Relaxed structures: Hf2Si

One point defect at a time was put into Hf2Si: Si vacancy; H interstitial. The perfect cell has 24 atoms. Its lattice was held, and the atoms relaxed.

A neutral H interstitial in Hf2Si (I4/mcm), 24-atom cell, relaxed in LDA (Quantum ESPRESSO):
{"group": "I-4m2", "cell": {"a": 9.128, "c": 10.209}, "sites": [["H", "2c", 0, 0.5, 0.25], ["Hf", "8i", 0, 0.1558, 0.6266], ["Hf", "8i", 0, 0.1567, 0.1239], ["Hf", "8i", 0, 0.3384, 0.3776], ["Hf", "8i", 0, 0.3434, 0.8751], ["Si", "8g", 0.2496, 0.2496, 0.5], ["Si", "8h", 0.2495, 0.2505, 0.25]]}
